Relaxed structures: TiV5Sn2

In TiV5Sn2, every Ti atom was replaced by Zr, Nb or Hf. Each began in the structure of TiV5Sn2, and the atoms and the lattice relaxed within its symmetry.

ZrV5Sn2 (P-4m2), relaxed in PBEsol:
{"group": "P-4m2", "cell": {"a": 5.102, "c": 4.884}, "sites": [["Sn", "2g", 0, 0.5, 0.2734], ["V", "1d", 0, 0, 0.5], ["V", "4k", 0.2738, 0.5, 0.763], ["Zr", "1a", 0, 0, 0]]}

NbV5Sn2 (P-4m2), relaxed in r2SCAN:
{"group": "P-4m2", "cell": {"a": 5.042, "c": 4.933}, "sites": [["Nb", "1a", 0, 0, 0], ["Sn", "2g", 0, 0.5, 0.2661], ["V", "1d", 0, 0, 0.5], ["V", "4k", 0.2614, 0.5, 0.7615]]}

NbV5Sn2 (P-4m2), relaxed in PBEsol:
{"group": "P-4m2", "cell": {"a": 5.009, "c": 4.893}, "sites": [["Nb", "1a", 0, 0, 0], ["Sn", "2g", 0, 0.5, 0.2661], ["V", "1d", 0, 0, 0.5], ["V", "4k", 0.2627, 0.5, 0.7611]]}

HfV5Sn2 (P-4m2), relaxed in PBEsol:
{"group": "P-4m2", "cell": {"a": 5.067, "c": 4.916}, "sites": [["Hf", "1a", 0, 0, 0], ["Sn", "2g", 0, 0.5, 0.2759], ["V", "1d", 0, 0, 0.5], ["V", "4k", 0.2694, 0.5, 0.7662]]}
